Ag2BiScSe4 (Amm2)

Ag2BiScSe4 was modelled from Cu2BiInSe4 (I-42m) by replacing In by Sc, then rearranging the Sc and Bi atoms into a pattern of space group Amm2, then replacing Cu by Ag.

How was it computed?
PBEsol: plane-wave DFT (VASP), gave the structure
HSE06: hybrid DFT (VASP), at the PBEsol geometry
r2SCAN: meta-GGA DFT (VASP), relaxed for itself

Computing times, on virtual CPUs of a shared Intel Xeon server
Method | k-points | One run
PBEsol (VASP) | 6×4×4 | 2.3 min on 1 CPU
r2SCAN (VASP) | 6×4×4 | 3.4 min on 4 CPUs
PBE0 (VASP) | 4×2×2 | 3.5 min on 8 CPUs
HSE06 (VASP) | 4×2×2 | 3.4 min on 8 CPUs
One run is the wall time to compute the 8-atom cell from scratch, at fixed geometry with those k-points, plus any analysis of its bands, orbitals and charges, which differs between methods.

Spin-orbit coupling is left out of the properties listed below, though the crystal holds Bi. Optical values are for the mean permittivity over polarisations, from direct transitions, broadened by 0.1 eV or more, and lack excitons, local fields and phonons. They have a k-mesh of their own (10×8×8), which can leave them a few per cent off. For HSE06 they come from the transitions of PBEsol, all moved by the difference between the direct gaps, which can jump by a few tenths of an eV where that gap changes its k-point or its bands. The onset of absorption is not the band gap. In tests on known crystals, it was typically 23% too low in PBEsol and 8% too low in r2SCAN, but 9% too high with the hybrid HSE06. In tests on transparent crystals, the index at 589 nm was typically 11% too high in PBEsol and 6% too high in r2SCAN, and 3 or 4% off with the hybrid HSE06.

What does the calculation predict?
Property | PBEsol | HSE06 | r2SCAN
Band gap (eV) | 0.66 | 1.40 | 0.97
Formation energy (eV/atom) | −0.533 | n/a | −0.681
Volume per atom (Å³) | 26.64 | n/a | 27.68
Onset of strong absorption (10 per μm), in eV | 1.57 | 2.28 | 1.98
Reflectance at 589 nm (%) | 39.6 | 33.4 | 34.6
Refractive index at 589 nm | 4.04 | 3.72 | 3.73

In PBEsol the gap is nearly direct; the valence edge is mainly Se p and Ag d. PBE0 typically makes a semiconductor's gap 0.5 eV too wide. The hybrid PBE0 in the program VASP disagrees on the band gap, giving 2.14 eV.

Where are the atoms?
data_Ag2BiScSe4
_symmetry_space_group_name_H-M 'Amm2'
_symmetry_Int_Tables_number 38
_cell_length_a 4.209
_cell_length_b 9.485
_cell_length_c 10.674
_cell_angle_alpha 90
_cell_angle_beta 90
_cell_angle_gamma 90
loop_
_atom_site_label
_atom_site_fract_x
_atom_site_fract_y
_atom_site_fract_z
Ag1 0.5 0.2235 0.2417
Se1 0.5 0 0.6796
Se2 0.5 0 0.1003
Se3 0 0.203 0.3852
Sc1 0 0 0.5361
Bi1 0 0 0.9301